Relaxed structures: MoO3

A uniaxial stress strained MoO3 along [100]. Positive strain is tensile. The atoms and the rest of the lattice relaxed, so that the only stress is the imposed one.

MoO3 (Pnma), -1% uniaxial strain along [100], relaxed in rev-vdW-DF2 (VASP):
{"group": "Pnma", "cell": {"a": 13.996, "b": 3.707, "c": 3.906}, "sites": [["Mo", "4c", 0.1037, 0.25, 0.072], ["O", "4c", 0.0658, 0.75, 0.9995], ["O", "4c", 0.0876, 0.25, 0.5198], ["O", "4c", 0.2235, 0.25, 0.0321]]}

MoO3 (Pnma), +1% uniaxial strain along [100], relaxed in rev-vdW-DF2 (VASP):
{"group": "Pnma", "cell": {"a": 14.278, "b": 3.7, "c": 3.899}, "sites": [["Mo", "4c", 0.1024, 0.25, 0.0703], ["O", "4c", 0.0649, 0.75, 0.9985], ["O", "4c", 0.0865, 0.25, 0.5192], ["O", "4c", 0.2199, 0.25, 0.0317]]}

MoO3 (Pnma), +2% uniaxial strain along [100], relaxed in rev-vdW-DF2 (VASP):
{"group": "Pnma", "cell": {"a": 14.42, "b": 3.697, "c": 3.896}, "sites": [["Mo", "4c", 0.1018, 0.25, 0.0694], ["O", "4c", 0.0645, 0.75, 0.9981], ["O", "4c", 0.0859, 0.25, 0.5189], ["O", "4c", 0.2182, 0.25, 0.0315]]}

MoO3 (Pnma), +2% uniaxial strain along [100], other dimensions held, relaxed in rev-vdW-DF2 (VASP):
{"group": "Pnma", "cell": {"a": 14.42, "b": 3.703, "c": 3.903}, "sites": [["Mo", "4c", 0.1015, 0.25, 0.0702], ["O", "4c", 0.0644, 0.75, 0.9987], ["O", "4c", 0.0858, 0.25, 0.5189], ["O", "4c", 0.2178, 0.25, 0.0315]]}
